Relaxed structures: Ag2Al

In Ag2Al, every Ag atom was replaced by Li, Zn or Cd. Each began in the structure of Ag2Al, and the atoms and the lattice relaxed within its symmetry.

Ag2Al (Immm), relaxed in r2SCAN (VASP):
{"group": "Immm", "cell": {"a": 2.932, "b": 3.823, "c": 8.763}, "sites": [["Ag", "4j", 0, 0.5, 0.3393], ["Al", "2d", 0, 0.5, 0]]}

Ag2Al (Immm), relaxed in PBEsol (VASP):
{"group": "Immm", "cell": {"a": 2.92, "b": 3.792, "c": 8.674}, "sites": [["Ag", "4j", 0, 0.5, 0.3388], ["Al", "2d", 0, 0.5, 0]]}

Li2Al (Immm), relaxed in r2SCAN (VASP):
{"group": "Immm", "cell": {"a": 3.003, "b": 3.116, "c": 10.158}, "sites": [["Al", "2b", 0, 0.5, 0.5], ["Li", "4j", 0, 0.5, 0.1645]]}

Li2Al (Immm), relaxed in PBEsol (VASP):
{"group": "Immm", "cell": {"a": 3.022, "b": 3.126, "c": 10.018}, "sites": [["Al", "2a", 0, 0, 0], ["Li", "4i", 0, 0, 0.3344]]}

Zn2Al (Immm), relaxed in r2SCAN (VASP):
{"group": "Immm", "cell": {"a": 2.737, "b": 3.881, "c": 8.505}, "sites": [["Al", "2d", 0, 0.5, 0], ["Zn", "4j", 0, 0.5, 0.331]]}

Zn2Al (Immm), relaxed in PBEsol (VASP):
{"group": "Immm", "cell": {"a": 2.728, "b": 3.88, "c": 8.502}, "sites": [["Al", "2d", 0, 0.5, 0], ["Zn", "4j", 0, 0.5, 0.3304]]}

Cd2Al (Immm), relaxed in PBEsol (VASP):
{"group": "Immm", "cell": {"a": 2.913, "b": 4.292, "c": 9.549}, "sites": [["Al", "2a", 0, 0, 0], ["Cd", "4i", 0, 0, 0.3358]]}

Cd2Al (Immm), held on the lattice of Ag2Al, relaxed in r2SCAN (VASP):
{"group": "Immm", "cell": {"a": 2.985, "b": 3.527, "c": 9.343}, "sites": [["Al", "2d", 0, 0.5, 0], ["Cd", "4j", 0, 0.5, 0.3386]]}

Cd2Al (Immm), held on the lattice of Ag2Al, relaxed in PBEsol (VASP):
{"group": "Immm", "cell": {"a": 3.037, "b": 3.52, "c": 8.976}, "sites": [["Al", "2a", 0, 0, 0], ["Cd", "4i", 0, 0, 0.3376]]}
